Relaxed structures: ZnV2O4

In ZnV2O4, every V atom was replaced by Al, Fe or Ga. Each began in the structure of ZnV2O4, and the atoms and the lattice relaxed within its symmetry.

ZnAl2O4 (Fd-3m), relaxed in PBEsol (VASP):
{"group": "Fd-3m", "origin": 2, "cell": {"a": 8.098}, "sites": [["Al", "16c", 0, 0, 0], ["O", "32e", 0.014, 0.014, 0.236], ["Zn", "8b", 0.125, 0.125, 0.625]]}

ZnGa2O4 (Fd-3m), relaxed in PBEsol (VASP):
{"group": "Fd-3m", "origin": 2, "cell": {"a": 8.352}, "sites": [["Ga", "16c", 0, 0, 0], ["O", "32e", 0.0114, 0.0114, 0.2386], ["Zn", "8b", 0.125, 0.125, 0.625]]}

ZnAl2O4 (I41/amd), held on the lattice of ZnV2O4, relaxed in PBEsol (VASP):
{"group": "I4_1/amd", "origin": 2, "cell": {"a": 5.849, "c": 8.392}, "sites": [["Al", "8d", 0, 0, 0.5], ["O", "16h", 0, 0.0289, 0.2656], ["Zn", "4a", 0, 0.25, 0.875]]}
